TiW2Ga3 (Cmmm)

TiW2Ga3 was modelled from TiV2Ga3 (Cmmm) by replacing V by W.

How was it computed?
r2SCAN: meta-GGA DFT (our DFT code), gave the structure
HSE06: hybrid DFT (our DFT code), relaxed for itself
PBEsol: plane-wave DFT (our DFT code), relaxed for itself

Computing times, on virtual CPUs of a shared AMD EPYC server
Method | k-points | One run
r2SCAN (our DFT code) | 10×10×9 | 78 s on 1 CPU
r2SCAN (GPAW) | 10×10×9 | not given
PBEsol (our DFT code) | 10×10×9 | 44 s on 1 CPU
r2SCAN+D3(BJ) (our DFT code) | 10×10×9 | 43 s on 1 CPU
MS-PBEl (VASP) | 10×10×9 | not given
HSE06 (our DFT code) | 8×8×7 | 56 s on 6 CPUs
One run is the wall time to compute the 6-atom cell from scratch, at fixed geometry with those k-points, plus any analysis of its bands, orbitals and charges, which differs between methods.

The cell's proportions changed by 29% as it relaxed. A machine-learned potential finds that this structure, once disturbed, distorts and gains at least 36 meV per atom. HSE06 tends to make a metal's bands too wide and its moments too large, so a GGA is often nearer to measurement. The density of states is a broadened average over interpolated bands, and can be 20% or more from the value at the Fermi level itself.

Where are the atoms?
data_TiW2Ga3
_symmetry_space_group_name_H-M 'Cmmm'
_symmetry_Int_Tables_number 65
_cell_length_a 4.337
_cell_length_b 10.025
_cell_length_c 4.212
_cell_angle_alpha 90
_cell_angle_beta 90
_cell_angle_gamma 90
loop_
_atom_site_label
_atom_site_fract_x
_atom_site_fract_y
_atom_site_fract_z
Ti1 0 0 0
W1 0 0.3293 0
Ga1 0 0.5 0.5
Ga2 0 0.1667 0.5

What is known of its stability?
At 0 K, PBEsol finds it unstable, with imaginary vibration at the zone centre (down to 29i cm⁻¹).

What does the calculation predict?
Property | r2SCAN | HSE06 | PBEsol
Formation energy (eV/atom) | −0.023 | −0.020 | −0.053
Volume per atom (Å³) | 15.26 | 15.29 | 15.05
Bulk modulus (GPa) | 174 | n/a | n/a
Density of states at E_F (states/eV per atom) | 0.53 | 0.45 | 0.56
Shear modulus (GPa) | 47 | n/a | n/a
Debye temperature from elasticity (K) | 277 | n/a | n/a

It has no band gap in r2SCAN, and the states at the Fermi level are mainly W d and Ti d. It has none in HSE06 either. With 13×13×12 k-points in place of 10×10×9, r2SCAN gives a shear modulus of 53 GPa and a Debye temperature from elasticity of 291 K.